Co2PtAl4 (R-3m)

This crystal was built from Co2NiAl4 (R-3m) by replacing Ni by Pt.

Method
r2SCAN: meta-GGA DFT (our DFT code), gave the structure
HSE06: hybrid DFT (our DFT code), relaxed for itself
PBEsol: plane-wave DFT (our DFT code), relaxed for itself

Computing times, on virtual CPUs of a shared AMD EPYC server
Method | k-points | One run
r2SCAN (our DFT code) | 10×10×10 | 48 s on 1 CPU
r2SCAN (VASP) | 10×10×10 | not given
PBEsol (our DFT code) | 10×10×10 | 49 s on 1 CPU
LAK (VASP) | 10×10×10 | not given
HSE06 (our DFT code) | 8×8×8 | 40 s on 6 CPUs
RPA@r2SCAN (VASP) | n/a | not given
One run is the wall time to compute the 7-atom cell from scratch, at fixed geometry with those k-points, plus any analysis of its bands, orbitals and charges, which differs between methods. The RPA's time for a cell covers about twenty starts of its program, on the primitive cell and several k-meshes, which count as one run.

The properties listed below are for a state with no moment on Co. HSE06 tends to make a metal's bands too wide and its moments too large, so a GGA is often nearer to measurement. The density of states is a broadened average over interpolated bands, and can be 20% or more from the value at the Fermi level itself.

Structure
The crystal is trigonal (R-3m). Its primitive cell in fractional coordinates:
a, b, c = 4.082, 4.082, 6.924 Å; α, β, γ = 107.14°, 90°, 60°
Al 0.1327 0.7346 0.6018
Al 0.8673 0.2654 0.3982
Al 0.3881 0.2237 0.8356
Al 0.6119 0.7763 0.1644
Co 0.2556 0.4888 0.2332
Co 0.7444 0.5112 0.7668
Pt 0 0 0

Stability
At 0 K, PBEsol finds no imaginary vibration at the zone centre. The RPA's numerical error is about 5 meV per atom in a crystal with a clear gap and 15 in one without, or at times three times that, so it doesn't resolve smaller differences. Its formation energies count from magnetic elements whose own energies can be 0.1 to 0.2 eV per atom off. In RPA@r2SCAN (VASP), at the r2SCAN geometry, this crystal's formation energy from the elements is −0.588 eV/atom.

Properties
Property | Method and value
Formation energy (eV/atom) | r2SCAN gives −0.603, HSE06 gives −0.559, PBEsol gives −0.646
Volume per atom (Å³) | r2SCAN gives 13.42, HSE06 gives 13.27, PBEsol gives 13.38
Bulk modulus (GPa) | r2SCAN gives 166, HSE06 gives 170, PBEsol gives 163
Density of states at E_F (states/eV per atom) | r2SCAN gives 0.37, HSE06 gives 0.26, PBEsol gives 0.39
Shear modulus (GPa) | r2SCAN gives 101, HSE06 gives 103, PBEsol gives 96
Debye temperature from elasticity (K) | r2SCAN gives 513, HSE06 gives 516, PBEsol gives 500

It has no band gap in r2SCAN. It has none in HSE06 either.